Trigonal Tl5VF8 from first principles

The starting structure is that of Li5CuF8 (R-3m), with Cu replaced by V, and Li replaced by Tl.

VASP relaxed the atoms and the lattice in PBE+U, with PBE PAW potentials (F, V_pv, Tl_d), a 520 eV cutoff, Gaussian smearing of 0.05 eV, U = 3.25 eV on V d and 4×4×4 k-points along the computed cell's own vectors. r2SCAN was run once at that geometry, with no U, from the same starting spins. The spins are collinear and spin–orbit coupling is left out, so no moment has an orbital part. An atom's moment is the part within a sphere round it, so the atoms' moments needn't add up to the cell's. In a test, such moments on V to Ni lay typically 0.2 to 0.4 μB from measured ordered moments. In a test, a search of spin orders like the one below ended with antiparallel spins for three in four known antiferromagnets, and with parallel ones for seven in eight ferromagnets.

Computing times, on virtual CPUs of a shared server
Method | k-points | Work | Runs | Total CPU time
PBE+U (VASP) | 4×4×4 | 1 cell of 14 atoms, relaxed | 13 | 24 h
r2SCAN (VASP) | 4×4×4 | 1 cell of 14 atoms, fixed geometry | 1 | 4.9 h
A total includes any relaxation, mostly from another method's geometry, and further runs for band edges, spin states, other properties or references, whose cells and meshes can differ.

The PBE+U formation energy is against the pure elements, each relaxed by the same method but with no U on V. It includes the fitted corrections of Wang et al. (2021) that the Materials Project uses: −0.462 eV for each F and −1.700 eV for each V. In a test on known compounds, such values lay typically 0.05 eV per atom from measured enthalpies, and over 0.18 in one case of ten. It doesn't show whether the crystal is stable against other compounds.

Property | Method and value
Net spin moment of the 14-atom cell | PBE+U gives 2.00 μB, r2SCAN gives 2.00 μB
Formation energy | PBE+U gives −2.354 eV/atom
Volume | PBE+U gives 23.23 Å³ per atom

In PBE+U the state given has parallel spins, and a gap at the computed k-points. Its spins started with sizes of 3 μB on V. The crystal was first relaxed from a start with parallel spins, and two other patterns of signs were then tried at that geometry. The first state was taken further. The nearest other had antiparallel spins that cancel, and lay within 1 meV per atom of V of it, above or below. So small a difference leaves the true order open. While the symmetry was kept, the lowest of these states had partly filled d levels and no gap. So it was relaxed again with no symmetry, which lets the d orbitals fill otherwise. That lowered it by 46 meV per atom, and gave the structure and values here. The orders weren't compared again. Any distortions of under 0.02 Å were then averaged out.

The crystal is trigonal, R-3m (No. 166, hexagonal axes), with a = 7.720 Å, c = 18.902 Å. These and the sites are of the conventional cell, and the computed one has 14 atoms.

Element | Site | Position | Spin moment in PBE+U (μB) | Spin moment in r2SCAN (μB)
F | 18h | 0.2111, 0.4222, 0.1056 | 0.00 | 0.00
F | 6c | 0, 0, 0.2505 | 0.00 | 0.00
V | 3b | 0, 0, 1/2 | 1.90 | 1.86
Tl | 6c | 0, 0, 0.1245 | 0.00 | 0.00
Tl | 9e | 0, 1/2, 0 | 0.00 | 0.00